Relaxed structures: Sn2NbTiO6

Biaxial strain was applied to Sn2NbTiO6 in the (001) plane. Positive strain is tensile. The atoms and the rest of the lattice relaxed, so that the only stress is the imposed one.

Sn2NbTiO6 (I4mm), -1.5% biaxial strain in the (001) plane, relaxed in PBEsol (VASP):
{"group": "I4mm", "cell": {"a": 5.507, "c": 8.509}, "sites": [["Nb", "2a", 0, 0, 0.2623], ["O", "2a", 0, 0, 0.0494], ["O", "2a", 0, 0, 0.5505], ["O", "8c", 0.2482, 0.2482, 0.8167], ["Sn", "4b", 0, 0.5, 0.4777], ["Ti", "2a", 0, 0, 0.7596]]}

Sn2NbTiO6 (I4mm), +1.5% biaxial strain in the (001) plane, relaxed in PBEsol (VASP):
{"group": "I4mm", "cell": {"a": 5.675, "c": 8.078}, "sites": [["Nb", "2a", 0, 0, 0.2726], ["O", "2a", 0, 0, 0.0456], ["O", "2a", 0, 0, 0.5476], ["O", "8c", 0.249, 0.249, 0.8133], ["Sn", "4b", 0, 0.5, 0.4775], ["Ti", "2a", 0, 0, 0.7701]]}

Sn2NbTiO6 (I4mm), +3% biaxial strain in the (001) plane, relaxed in PBEsol (VASP):
{"group": "I4mm", "cell": {"a": 5.759, "c": 7.86}, "sites": [["Nb", "2a", 0, 0, 0.2842], ["O", "2a", 0, 0, 0.0432], ["O", "2a", 0, 0, 0.546], ["O", "8c", 0.2493, 0.2493, 0.8071], ["Sn", "4b", 0, 0.5, 0.4796], ["Ti", "2a", 0, 0, 0.7831]]}

Sn2NbTiO6 (I4mm), +3% biaxial strain in the (001) plane, other dimensions held, relaxed in PBEsol (VASP):
{"group": "I4mm", "cell": {"a": 5.759, "c": 8.258}, "sites": [["Nb", "2a", 0, 0, 0.2722], ["O", "2a", 0, 0, 0.0523], ["O", "2a", 0, 0, 0.5528], ["O", "8c", 0.2496, 0.2496, 0.8147], ["Sn", "4b", 0, 0.5, 0.4699], ["Ti", "2a", 0, 0, 0.7679]]}
